Relaxed structures: GaAl3P2As2

One point defect at a time was put into GaAl3P2As2: P-on-Al antisite (next to 3 As and 1 P); P vacancy (next to 3 Al and 1 Ga); Cu interstitial. The perfect cell has 32 atoms. Its lattice was held, and the atoms relaxed.

GaAl3P2As2 (R3m), relaxed in r2SCAN:
{"group": "R3m", "cell": {"a": 3.94, "c": 38.621}, "sites": [["Al", "3a", 0, 0, 0.5023], ["Al", "3a", 0, 0, 0.75], ["Al", "3a", 0, 0, 0.9976], ["As", "3a", 0, 0, 0.0612], ["As", "3a", 0, 0, 0.8136], ["Ga", "3a", 0, 0, 0.2501], ["P", "3a", 0, 0, 0.3115], ["P", "3a", 0, 0, 0.5636]]}

GaAl3P2As2 (R3m), relaxed in PBEsol:
{"group": "R3m", "cell": {"a": 3.934, "c": 38.579}, "sites": [["Al", "3a", 0, 0, 0.0025], ["Al", "3a", 0, 0, 0.2499], ["Al", "3a", 0, 0, 0.4975], ["As", "3a", 0, 0, 0.1864], ["As", "3a", 0, 0, 0.9389], ["Ga", "3a", 0, 0, 0.7499], ["P", "3a", 0, 0, 0.4362], ["P", "3a", 0, 0, 0.6886]]}

GaAl3P2As2 (R3m), relaxed in r2SCAN+D3(BJ):
{"group": "R3m", "cell": {"a": 3.922, "c": 38.452}, "sites": [["Al", "3a", 0, 0, 0.0024], ["Al", "3a", 0, 0, 0.25], ["Al", "3a", 0, 0, 0.4977], ["As", "3a", 0, 0, 0.1865], ["As", "3a", 0, 0, 0.9388], ["Ga", "3a", 0, 0, 0.7499], ["P", "3a", 0, 0, 0.4363], ["P", "3a", 0, 0, 0.6885]]}

A neutral P-on-Al antisite (next to 3 As and 1 P) in GaAl3P2As2 (R3m), 32-atom cell, relaxed in r2SCAN:
{"group": "R3m", "cell": {"a": 7.879, "c": 38.621}, "sites": [["Al", "3a", 0, 0, 0.0031], ["Al", "3a", 0, 0, 0.2501], ["Al", "9b", 0.0001, 0.5, 0.0023], ["Al", "9b", 0.1671, 0.3342, 0.5834], ["Al", "9b", 0.1682, 0.3365, 0.8304], ["As", "3a", 0, 0, 0.1865], ["As", "3a", 0, 0, 0.9395], ["As", "9b", 0.1667, 0.3335, 0.272], ["As", "9b", 0.1715, 0.343, 0.5196], ["Ga", "3a", 0, 0, 0.7495], ["Ga", "9b", 0.0008, 0.5004, 0.7502], ["P", "3a", 0, 0, 0.4374], ["P", "3a", 0, 0, 0.4975], ["P", "3a", 0, 0, 0.6883], ["P", "9b", 0.0002, 0.5001, 0.4361], ["P", "9b", 0.1673, 0.3347, 0.0221]]}

A neutral P-on-Al antisite (next to 3 As and 1 P) in GaAl3P2As2 (R3m), 32-atom cell, relaxed in PBEsol:
{"group": "R3m", "cell": {"a": 7.868, "c": 38.579}, "sites": [["Al", "3a", 0, 0, 0.2498], ["Al", "3a", 0, 0, 0.4963], ["Al", "9b", 0.0001, 0.5001, 0.4975], ["Al", "9b", 0.0011, 0.5006, 0.2501], ["Al", "9b", 0.0046, 0.5023, 0.0035], ["As", "3a", 0, 0, 0.3134], ["As", "3a", 0, 0, 0.5604], ["As", "9b", 0.0004, 0.5002, 0.5613], ["As", "9b", 0.0078, 0.5039, 0.3144], ["Ga", "3a", 0, 0, 0.7505], ["Ga", "9b", 0.1669, 0.3337, 0.0828], ["P", "3a", 0, 0, 0.0023], ["P", "3a", 0, 0, 0.0615], ["P", "3a", 0, 0, 0.8117], ["P", "9b", 0.0024, 0.5012, 0.8109], ["P", "9b", 0.1669, 0.3339, 0.3976]]}

A neutral P-on-Al antisite (next to 3 As and 1 P) in GaAl3P2As2 (R3m), 32-atom cell, relaxed in r2SCAN+D3(BJ):
{"group": "R3m", "cell": {"a": 7.844, "c": 38.452}, "sites": [["Al", "3a", 0, 0, 0.2499], ["Al", "3a", 0, 0, 0.4967], ["Al", "9b", 0, 0.5, 0.4976], ["Al", "9b", 0.001, 0.5005, 0.25], ["Al", "9b", 0.0037, 0.5019, 0.0031], ["As", "3a", 0, 0, 0.3134], ["As", "3a", 0, 0, 0.5605], ["As", "9b", 0.0003, 0.5001, 0.5614], ["As", "9b", 0.0092, 0.5046, 0.3139], ["Ga", "3a", 0, 0, 0.7505], ["Ga", "9b", 0.1669, 0.3338, 0.083], ["P", "3a", 0, 0, 0.0023], ["P", "3a", 0, 0, 0.0621], ["P", "3a", 0, 0, 0.8117], ["P", "9b", 0.0018, 0.5009, 0.8111], ["P", "9b", 0.1668, 0.3337, 0.3974]]}

A neutral P vacancy (next to 3 Al and 1 Ga) in GaAl3P2As2 (R3m), 32-atom cell, relaxed in r2SCAN:
{"group": "R3m", "cell": {"a": 7.879, "c": 38.621}, "sites": [["Al", "3a", 0, 0, 0.0025], ["Al", "3a", 0, 0, 0.2504], ["Al", "3a", 0, 0, 0.4978], ["Al", "9b", 0.0028, 0.5014, 0.4967], ["Al", "9b", 0.0053, 0.5027, 0.0039], ["Al", "9b", 0.1667, 0.3334, 0.5836], ["As", "3a", 0, 0, 0.1855], ["As", "3a", 0, 0, 0.9391], ["As", "9b", 0.1668, 0.3336, 0.52], ["As", "9b", 0.1676, 0.3353, 0.2734], ["Ga", "3a", 0, 0, 0.7403], ["Ga", "9b", 0.003, 0.5015, 0.751], ["P", "3a", 0, 0, 0.4366], ["P", "9b", 0.0018, 0.5009, 0.6895], ["P", "9b", 0.0071, 0.5035, 0.435]]}

A neutral P vacancy (next to 3 Al and 1 Ga) in GaAl3P2As2 (R3m), 32-atom cell, relaxed in PBEsol:
{"group": "R3m", "cell": {"a": 7.868, "c": 38.579}, "sites": [["Al", "3a", 0, 0, 0.5024], ["Al", "3a", 0, 0, 0.7494], ["Al", "3a", 0, 0, 0.9973], ["Al", "9b", 0.1667, 0.3334, 0.0831], ["Al", "9b", 0.167, 0.334, 0.3289], ["Al", "9b", 0.1682, 0.3364, 0.8369], ["As", "3a", 0, 0, 0.0608], ["As", "3a", 0, 0, 0.8146], ["As", "9b", 0.0003, 0.5001, 0.8134], ["As", "9b", 0.0023, 0.5011, 0.0596], ["Ga", "3a", 0, 0, 0.2603], ["Ga", "9b", 0.1682, 0.3364, 0.5824], ["P", "3a", 0, 0, 0.5636], ["P", "9b", 0.1673, 0.3347, 0.6437], ["P", "9b", 0.1707, 0.3415, 0.8987]]}

A neutral P vacancy (next to 3 Al and 1 Ga) in GaAl3P2As2 (R3m), 32-atom cell, relaxed in r2SCAN+D3(BJ):
{"group": "R3m", "cell": {"a": 7.844, "c": 38.452}, "sites": [["Al", "3a", 0, 0, 0.5022], ["Al", "3a", 0, 0, 0.7495], ["Al", "3a", 0, 0, 0.9974], ["Al", "9b", 0.1667, 0.3335, 0.083], ["Al", "9b", 0.1681, 0.3363, 0.3289], ["Al", "9b", 0.1685, 0.3369, 0.8368], ["As", "3a", 0, 0, 0.0609], ["As", "3a", 0, 0, 0.8146], ["As", "9b", 0.0002, 0.5001, 0.8133], ["As", "9b", 0.0023, 0.5012, 0.0597], ["Ga", "3a", 0, 0, 0.2611], ["Ga", "9b", 0.1682, 0.3365, 0.5823], ["P", "3a", 0, 0, 0.5635], ["P", "9b", 0.1676, 0.3351, 0.6438], ["P", "9b", 0.1711, 0.3422, 0.8986]]}

A neutral Cu interstitial in GaAl3P2As2 (R3m), 32-atom cell, relaxed in r2SCAN:
33
Lattice="-3.9395 6.8234 0 -3.9395 -6.8234 0 0 4.549 12.8735" pbc="T T T"
Cu -3.881 2.31 1.409
As -3.88 -0.002 2.323
As -5.882 3.465 2.323
As -1.879 3.464 2.323
As -3.88 6.858 2.301
Al -5.866 1.162 3.187
Al -1.893 1.162 3.187
Al -3.88 4.602 3.187
Al -3.88 -2.24 3.272
As -5.848 1.173 5.631
As -1.912 1.173 5.631
As -3.88 4.581 5.631
As -3.88 -2.24 5.684
Al -5.857 -1.098 6.492
Al -7.819 2.3 6.492
Al -3.88 2.309 6.486
Al -5.842 5.725 6.492
P -3.88 2.309 8.85
P -5.858 5.716 8.849
P -1.901 5.716 8.849
P -3.88 9.142 8.849
Ga -3.88 6.858 9.544
Ga -3.88 0.039 9.603
Ga -5.846 3.444 9.603
Ga -1.914 3.444 9.603
P -3.879 6.858 11.947
P -3.88 0.028 11.977
P -5.855 3.449 11.977
P -1.904 3.449 11.977
Al -5.834 1.181 12.699
Al -1.925 1.18 12.699
Al -7.819 4.583 12.723
Al -3.88 4.565 12.699

A neutral Cu interstitial in GaAl3P2As2 (R3m), 32-atom cell, relaxed in PBEsol:
33
Lattice="-3.9339 6.8138 0 -3.9339 -6.8138 0 0 4.5425 12.8597" pbc="T T T"
Cu -3.873 2.305 1.417
As -3.875 -0.01 2.312
As -5.88 3.463 2.312
As -1.869 3.464 2.312
As -3.874 6.848 2.291
Al -5.855 1.162 3.177
Al -1.894 1.163 3.176
Al -3.874 4.593 3.177
Al -3.875 -2.236 3.288
As -5.837 1.172 5.622
As -1.911 1.172 5.621
As -3.874 4.572 5.622
As -3.874 -2.237 5.699
Al -5.856 -1.093 6.493
Al -7.808 2.288 6.493
Al -3.874 2.305 6.488
Al -5.826 5.721 6.493
P -3.874 2.306 8.848
P -5.849 5.708 8.849
P -1.9 5.708 8.85
P -3.874 9.128 8.849
Ga -3.875 6.849 9.529
Ga -3.874 0.04 9.589
Ga -5.836 3.438 9.589
Ga -1.912 3.438 9.589
P -3.875 6.848 11.932
P -3.874 0.026 11.958
P -5.848 3.445 11.958
P -1.9 3.445 11.958
Al -5.825 1.179 12.679
Al -1.924 1.18 12.679
Al -7.808 4.577 12.703
Al -3.874 4.558 12.679

A neutral Cu interstitial in GaAl3P2As2 (R3m), 32-atom cell, relaxed in r2SCAN+D3(BJ):
33
Lattice="-3.9221 6.7932 0 -3.9221 -6.7932 0 0 4.5288 12.8175" pbc="T T T"
Cu -3.862 2.298 1.406
As -3.863 -0.005 2.311
As -5.858 3.451 2.311
As -1.867 3.451 2.311
As -3.863 6.828 2.289
Al -5.841 1.157 3.172
Al -1.884 1.157 3.172
Al -3.863 4.583 3.172
Al -3.862 -2.23 3.259
As -5.821 1.168 5.605
As -1.904 1.168 5.605
As -3.863 4.561 5.605
As -3.863 -2.23 5.66
Al -5.833 -1.093 6.464
Al -7.785 2.288 6.464
Al -3.863 2.299 6.46
Al -5.815 5.7 6.464
P -3.863 2.299 8.813
P -5.832 5.691 8.813
P -1.893 5.691 8.813
P -3.863 9.102 8.813
Ga -3.863 6.828 9.501
Ga -3.863 0.04 9.563
Ga -5.819 3.428 9.563
Ga -1.906 3.428 9.563
P -3.863 0.027 11.926
P -5.83 3.435 11.926
P -1.895 3.435 11.926
P -3.863 6.828 11.893
Al -5.807 1.176 12.641
Al -1.918 1.176 12.64
Al -3.863 4.544 12.641
Al -7.785 4.563 12.668
